Relaxed structures: PdTe2

Biaxial strain was applied to PdTe2 in the (0001) plane. Positive strain is tensile. The atoms and the rest of the lattice relaxed, so that the only stress is the imposed one.

PdTe2 (P-3m1), relaxed in RPBE (GPAW):
{"group": "P-3m1", "cell": {"a": 4.126, "c": 5.288}, "sites": [["Pd", "1a", 0, 0, 0], ["Te", "2d", "1/3", "2/3", 0.2592]]}

PdTe2 (P-3m1), -2.4% biaxial strain in the (0001) plane, relaxed in PBEsol (our DFT code):
{"group": "P-3m1", "cell": {"a": 3.943, "c": 5.224}, "sites": [["Pd", "1a", 0, 0, 0], ["Te", "2d", "1/3", "2/3", 0.2708]]}

PdTe2 (P-3m1), -2.4% biaxial strain in the (0001) plane, relaxed in RPBE (GPAW):
{"group": "P-3m1", "cell": {"a": 4.027, "c": 5.431}, "sites": [["Pd", "1a", 0, 0, 0], ["Te", "2d", "1/3", "2/3", 0.2628]]}

PdTe2 (P-3m1), -2.4% biaxial strain in the (0001) plane, relaxed in PBE (CP2K):
{"group": "P-3m1", "cell": {"a": 4.016, "c": 5.468}, "sites": [["Pd", "1a", 0, 0, 0], ["Te", "2d", "1/3", "2/3", 0.2651]]}

PdTe2 (P-3m1), -1.2% biaxial strain in the (0001) plane, relaxed in PBEsol (our DFT code):
{"group": "P-3m1", "cell": {"a": 3.991, "c": 5.148}, "sites": [["Pd", "1a", 0, 0, 0], ["Te", "2d", "1/3", "2/3", 0.2688]]}

PdTe2 (P-3m1), -1.2% biaxial strain in the (0001) plane, relaxed in RPBE (GPAW):
{"group": "P-3m1", "cell": {"a": 4.076, "c": 5.359}, "sites": [["Pd", "1a", 0, 0, 0], ["Te", "2d", "1/3", "2/3", 0.2609]]}

PdTe2 (P-3m1), -1.2% biaxial strain in the (0001) plane, relaxed in PBE (CP2K):
{"group": "P-3m1", "cell": {"a": 4.065, "c": 5.392}, "sites": [["Pd", "1a", 0, 0, 0], ["Te", "2d", "1/3", "2/3", 0.2636]]}

PdTe2 (P-3m1), +1.2% biaxial strain in the (0001) plane, relaxed in PBEsol (our DFT code):
{"group": "P-3m1", "cell": {"a": 4.088, "c": 5.002}, "sites": [["Pd", "1a", 0, 0, 0], ["Te", "2d", "1/3", "2/3", 0.2652]]}

PdTe2 (P-3m1), +1.2% biaxial strain in the (0001) plane, relaxed in RPBE (GPAW):
{"group": "P-3m1", "cell": {"a": 4.175, "c": 5.217}, "sites": [["Pd", "1a", 0, 0, 0], ["Te", "2d", "1/3", "2/3", 0.2578]]}

PdTe2 (P-3m1), +1.2% biaxial strain in the (0001) plane, relaxed in PBE (CP2K):
{"group": "P-3m1", "cell": {"a": 4.164, "c": 5.243}, "sites": [["Pd", "1a", 0, 0, 0], ["Te", "2d", "1/3", "2/3", 0.261]]}

PdTe2 (P-3m1), +2.4% biaxial strain in the (0001) plane, relaxed in PBEsol (our DFT code):
{"group": "P-3m1", "cell": {"a": 4.137, "c": 4.93}, "sites": [["Pd", "1a", 0, 0, 0], ["Te", "2d", "1/3", "2/3", 0.2637]]}

PdTe2 (P-3m1), +2.4% biaxial strain in the (0001) plane, relaxed in RPBE (GPAW):
{"group": "P-3m1", "cell": {"a": 4.225, "c": 5.145}, "sites": [["Pd", "1a", 0, 0, 0], ["Te", "2d", "1/3", "2/3", 0.2565]]}

PdTe2 (P-3m1), +2.4% biaxial strain in the (0001) plane, relaxed in r2SCAN (our DFT code):
{"group": "P-3m1", "cell": {"a": 4.166, "c": 5.109}, "sites": [["Pd", "1a", 0, 0, 0], ["Te", "2d", "1/3", "2/3", 0.2583]]}

PdTe2 (P-3m1), +2.4% biaxial strain in the (0001) plane, relaxed in PBE (CP2K):
{"group": "P-3m1", "cell": {"a": 4.213, "c": 5.17}, "sites": [["Pd", "1a", 0, 0, 0], ["Te", "2d", "1/3", "2/3", 0.2599]]}

PdTe2 (P-3m1), +2.4% biaxial strain in the (0001) plane, other dimensions held, relaxed in PBEsol (our DFT code):
{"group": "P-3m1", "cell": {"a": 4.137, "c": 5.075}, "sites": [["Pd", "1a", 0, 0, 0], ["Te", "2d", "1/3", "2/3", 0.259]]}

PdTe2 (P-3m1), +2.4% biaxial strain in the (0001) plane, other dimensions held, relaxed in RPBE (GPAW):
{"group": "P-3m1", "cell": {"a": 4.225, "c": 5.288}, "sites": [["Pd", "1a", 0, 0, 0], ["Te", "2d", "1/3", "2/3", 0.2508]]}

PdTe2 (P-3m1), +2.4% biaxial strain in the (0001) plane, other dimensions held, relaxed in PBE (CP2K):
{"group": "P-3m1", "cell": {"a": 4.213, "c": 5.317}, "sites": [["Pd", "1a", 0, 0, 0], ["Te", "2d", "1/3", "2/3", 0.2545]]}
